Relaxed structures: Ru3Cu4Al3

Hydrostatic pressure was applied to Ru3Cu4Al3. The atoms and the lattice relaxed at each pressure.

Ru3Cu4Al3 (Pm), relaxed in LDA (SIESTA):
{"group": "Pm", "cell": {"a": 4.814, "b": 4.116, "c": 6.482, "beta": 104.81}, "sites": [["Al", "1a", 0.1068, 0, 0.4158], ["Al", "1a", 0.6944, 0, 0.6253], ["Al", "1b", 0.5959, 0.5, 0.8809], ["Cu", "1a", 0.2846, 0, 0.8197], ["Cu", "1a", 0.477, 0, 0.2146], ["Cu", "1b", 0.002, 0.5, 0.6916], ["Cu", "1b", 0.2205, 0.5, 0.074], ["Ru", "1a", 0.8852, 0, 0.0189], ["Ru", "1b", 0.4201, 0.5, 0.4795], ["Ru", "1b", 0.8136, 0.5, 0.2797]]}

Ru3Cu4Al3 (Pm), at 2.5 GPa, relaxed in r2SCAN (VASP):
{"group": "Pm", "cell": {"a": 4.891, "b": 4.126, "c": 6.471, "beta": 103.96}, "sites": [["Al", "1a", 0.1079, 0, 0.4067], ["Al", "1a", 0.698, 0, 0.6169], ["Al", "1b", 0.5961, 0.5, 0.8894], ["Cu", "1a", 0.2891, 0, 0.8073], ["Cu", "1a", 0.4781, 0, 0.2079], ["Cu", "1b", 0.2182, 0.5, 0.0814], ["Cu", "1b", 0.9972, 0.5, 0.7018], ["Ru", "1a", 0.8868, 0, 0.0119], ["Ru", "1b", 0.4164, 0.5, 0.4872], ["Ru", "1b", 0.8122, 0.5, 0.2894]]}

Ru3Cu4Al3 (Pm), at 2.5 GPa, relaxed in PBEsol (VASP):
{"group": "Pm", "cell": {"a": 4.813, "b": 4.149, "c": 6.538, "beta": 105.15}, "sites": [["Al", "1a", 0.1056, 0, 0.4181], ["Al", "1a", 0.6929, 0, 0.6284], ["Al", "1b", 0.5976, 0.5, 0.8781], ["Cu", "1a", 0.2841, 0, 0.8222], ["Cu", "1a", 0.4787, 0, 0.2188], ["Cu", "1b", 0.0026, 0.5, 0.6872], ["Cu", "1b", 0.2197, 0.5, 0.0722], ["Ru", "1a", 0.8853, 0, 0.0212], ["Ru", "1b", 0.4216, 0.5, 0.4769], ["Ru", "1b", 0.8119, 0.5, 0.2767]]}

Ru3Cu4Al3 (Pm), at 2.5 GPa, relaxed in LDA (SIESTA):
{"group": "Pm", "cell": {"a": 4.809, "b": 4.093, "c": 6.435, "beta": 104.51}, "sites": [["Al", "1a", 0.1073, 0, 0.4136], ["Al", "1a", 0.6958, 0, 0.6223], ["Al", "1b", 0.5951, 0.5, 0.8834], ["Cu", "1a", 0.2862, 0, 0.816], ["Cu", "1a", 0.4769, 0, 0.2122], ["Cu", "1b", 0.0003, 0.5, 0.695], ["Cu", "1b", 0.2203, 0.5, 0.0761], ["Ru", "1a", 0.886, 0, 0.0168], ["Ru", "1b", 0.4182, 0.5, 0.4821], ["Ru", "1b", 0.8139, 0.5, 0.2824]]}

Ru3Cu4Al3 (Pm), at 5 GPa, relaxed in r2SCAN (VASP):
{"group": "Pm", "cell": {"a": 4.88, "b": 4.105, "c": 6.434, "beta": 103.79}, "sites": [["Al", "1a", 0.1083, 0, 0.4054], ["Al", "1a", 0.6994, 0, 0.6148], ["Al", "1b", 0.5951, 0.5, 0.891], ["Cu", "1a", 0.2901, 0, 0.8051], ["Cu", "1a", 0.478, 0, 0.2063], ["Cu", "1b", 0.218, 0.5, 0.0828], ["Cu", "1b", 0.9964, 0.5, 0.704], ["Ru", "1a", 0.8872, 0, 0.0106], ["Ru", "1b", 0.415, 0.5, 0.4891], ["Ru", "1b", 0.8124, 0.5, 0.2912]]}

Ru3Cu4Al3 (Pm), at 5 GPa, relaxed in PBEsol (VASP):
{"group": "Pm", "cell": {"a": 4.818, "b": 4.12, "c": 6.474, "beta": 104.63}, "sites": [["Al", "1a", 0.1067, 0, 0.4146], ["Al", "1a", 0.695, 0, 0.6238], ["Al", "1b", 0.5963, 0.5, 0.8821], ["Cu", "1a", 0.2863, 0, 0.8165], ["Cu", "1a", 0.4785, 0, 0.2147], ["Cu", "1b", 0.2196, 0.5, 0.0757], ["Cu", "1b", 0.9999, 0.5, 0.6928], ["Ru", "1a", 0.8864, 0, 0.018], ["Ru", "1b", 0.4189, 0.5, 0.4808], ["Ru", "1b", 0.8125, 0.5, 0.2811]]}

Ru3Cu4Al3 (Pm), at 5 GPa, relaxed in LDA (SIESTA):
{"group": "Pm", "cell": {"a": 4.807, "b": 4.071, "c": 6.39, "beta": 104.23}, "sites": [["Al", "1a", 0.1079, 0, 0.4113], ["Al", "1a", 0.6975, 0, 0.6191], ["Al", "1b", 0.594, 0.5, 0.886], ["Cu", "1a", 0.2875, 0, 0.8125], ["Cu", "1a", 0.4769, 0, 0.2099], ["Cu", "1b", 0.2201, 0.5, 0.0782], ["Cu", "1b", 0.9989, 0.5, 0.6984], ["Ru", "1a", 0.8865, 0, 0.0147], ["Ru", "1b", 0.4165, 0.5, 0.4848], ["Ru", "1b", 0.8143, 0.5, 0.2851]]}

Ru3Cu4Al3 (Pm), at 10 GPa, relaxed in r2SCAN (VASP) (doubtful):
{"group": "Pm", "cell": {"a": 4.854, "b": 4.067, "c": 6.371, "beta": 103.57}, "sites": [["Al", "1a", 0.1093, 0, 0.4028], ["Al", "1a", 0.7019, 0, 0.6109], ["Al", "1b", 0.5931, 0.5, 0.8938], ["Cu", "1a", 0.2915, 0, 0.8013], ["Cu", "1a", 0.4778, 0, 0.2033], ["Cu", "1b", 0.2176, 0.5, 0.0855], ["Cu", "1b", 0.9954, 0.5, 0.7077], ["Ru", "1a", 0.8876, 0, 0.0082], ["Ru", "1b", 0.4129, 0.5, 0.4923], ["Ru", "1b", 0.8128, 0.5, 0.2943]]}

Ru3Cu4Al3 (Pm), at 10 GPa, relaxed in PBEsol (VASP):
{"group": "Pm", "cell": {"a": 4.824, "b": 4.067, "c": 6.371, "beta": 103.82}, "sites": [["Al", "1a", 0.1091, 0, 0.4074], ["Al", "1a", 0.6997, 0, 0.6148], ["Al", "1b", 0.5933, 0.5, 0.8896], ["Cu", "1a", 0.2898, 0, 0.8067], ["Cu", "1a", 0.4783, 0, 0.2074], ["Cu", "1b", 0.2182, 0.5, 0.0823], ["Cu", "1b", 0.9963, 0.5, 0.7025], ["Ru", "1a", 0.8873, 0, 0.0119], ["Ru", "1b", 0.4144, 0.5, 0.4882], ["Ru", "1b", 0.8134, 0.5, 0.2893]]}

Ru3Cu4Al3 (Pm), at 10 GPa, relaxed in LDA (SIESTA):
{"group": "Pm", "cell": {"a": 4.805, "b": 4.025, "c": 6.307, "beta": 103.67}, "sites": [["Al", "1a", 0.1101, 0, 0.4044], ["Al", "1a", 0.7022, 0, 0.6111], ["Al", "1b", 0.5912, 0.5, 0.8928], ["Cu", "1a", 0.2902, 0, 0.804], ["Cu", "1a", 0.4771, 0, 0.2037], ["Cu", "1b", 0.2185, 0.5, 0.0844], ["Cu", "1b", 0.9962, 0.5, 0.7065], ["Ru", "1a", 0.8867, 0, 0.009], ["Ru", "1b", 0.4131, 0.5, 0.4918], ["Ru", "1b", 0.8147, 0.5, 0.2922]]}
